Relaxed structures: SnO2

Superlattices of SnO2 and ZrO2 were built with (001) interfaces. Each has n planes of Sn and then n of Zr, and n was varied. Each stands free: its atoms and lattice relaxed, so the two kinds of layer share one in-plane lattice. The two pure crystals are given unstrained, in the same structure.

SnO2 (P42/mnm), relaxed in SCAN (VASP):
{"group": "P4_2/mnm", "cell": {"a": 4.755, "c": 3.198}, "sites": [["O", "4g", 0.1941, 0.8059, 0], ["Sn", "2b", 0, 0, 0.5]]}

ZrSnO4 (Cmmm), 1 + 1 superlattice, relaxed in HSE06 (VASP):
{"group": "Cmmm", "cell": {"a": 6.787, "b": 6.854, "c": 3.212}, "sites": [["O", "4g", 0.196, 0, 0], ["O", "4j", 0, 0.3076, 0.5], ["Sn", "2b", 0, 0.5, 0], ["Zr", "2d", 0, 0, 0.5]]}

ZrSnO4 (Cmmm), 1 + 1 superlattice, relaxed in PBEsol (VASP):
{"group": "Cmmm", "cell": {"a": 6.805, "b": 6.871, "c": 3.215}, "sites": [["O", "4g", 0.1953, 0, 0], ["O", "4j", 0, 0.3065, 0.5], ["Sn", "2b", 0, 0.5, 0], ["Zr", "2d", 0, 0, 0.5]]}

ZrSnO4 (Cmmm), 1 + 1 superlattice, relaxed in SCAN (VASP):
{"group": "Cmmm", "cell": {"a": 6.791, "b": 6.86, "c": 3.216}, "sites": [["O", "4g", 0.1965, 0, 0], ["O", "4j", 0, 0.3075, 0.5], ["Sn", "2b", 0, 0.5, 0], ["Zr", "2d", 0, 0, 0.5]]}

ZrSnO4 (P-421m), 2 + 2 superlattice, relaxed in HSE06 (VASP):
{"group": "P-42_1m", "cell": {"a": 4.808, "c": 6.46}, "sites": [["O", "4e", 0.1928, 0.6928, 0.8709], ["O", "4e", 0.1968, 0.6968, 0.3769], ["Sn", "2c", 0, 0.5, 0.6223], ["Zr", "2c", 0, 0.5, 0.1254]]}

ZrSnO4 (P-421m), 2 + 2 superlattice, relaxed in PBEsol (VASP):
{"group": "P-42_1m", "cell": {"a": 4.813, "c": 6.482}, "sites": [["O", "4e", 0.1932, 0.6932, 0.8717], ["O", "4e", 0.1965, 0.6965, 0.3752], ["Sn", "2c", 0, 0.5, 0.6223], ["Zr", "2c", 0, 0.5, 0.1242]]}
